Crystal record: Co6Cd4B (P63/mmc)

The starting structure is that of Rh6BSn4 (P63/mmc), with Rh replaced by Co, and Sn replaced by Cd.

VASP relaxed the atoms and the lattice in PBE, with PBE PAW potentials (B, Co, Cd), a 520 eV cutoff, Gaussian smearing of 0.1 eV and 6×6×2 k-points along the computed cell's own vectors. The spins are collinear and spin–orbit coupling is left out, so no moment has an orbital part. An atom's moment is the part within a sphere round it, so the atoms' moments needn't add up to the cell's. In a test, such moments on V to Ni lay typically 0.2 to 0.4 μB from measured ordered moments. In a test, a search of spin orders like the one below ended with antiparallel spins for three in four known antiferromagnets, and with parallel ones for seven in eight ferromagnets.

Computing times, on virtual CPUs of a shared server
Method | k-points | Work | Runs | Total CPU time
PBE (VASP) | 6×6×2 | 1 cell of 22 atoms, relaxed | 4 | 11 h
A total includes any relaxation, mostly from another method's geometry, and further runs for band edges, spin states, other properties or references, whose cells and meshes can differ.

The PBE formation energy is against the pure elements, each relaxed by the same method, and has no fitted corrections. In a test on known compounds, such values lay typically 0.05 eV per atom from measured enthalpies, and over 0.18 in one case of ten.

The crystal is hexagonal, P63/mmc (No. 194), with a = 5.291 Å, c = 13.335 Å. These and the sites are of the conventional cell, and the computed one has 22 atoms.

Element | Site | Position | Spin moment in PBE (μB)
B | 2a | 0, 0, 0 | −0.11
Co | 12k | 0.3653, 0.1827, 0.0743 | 1.15
Cd | 2b | 0, 0, 1/4 | −0.03
Cd | 2d | 2/3, 1/3, 1/4 | −0.03
Cd | 4f | 1/3, 2/3, 0.1180 | −0.04

Net spin moment of the 22-atom cell: PBE gives 12.74 μB
Formation energy: PBE gives 0.168 eV/atom
Volume: PBE gives 14.69 Å³ per atom

In PBE the state given has parallel spins, and no gap or one of under 0.1 eV. Its spins started with sizes of 2.5 μB on Co. The crystal was first relaxed from a start with parallel spins, and two other patterns of signs were then tried at that geometry. The first state is the one given. The nearest other had antiparallel spins that cancel, and lay 5 meV per atom of Co above it. So small a difference leaves the true order open. The relaxation kept the symmetry of the atoms and their starting spins. Any distortions of under 0.02 Å were then averaged out.

As the formation energy is positive, the crystal is unstable against its elements in this method.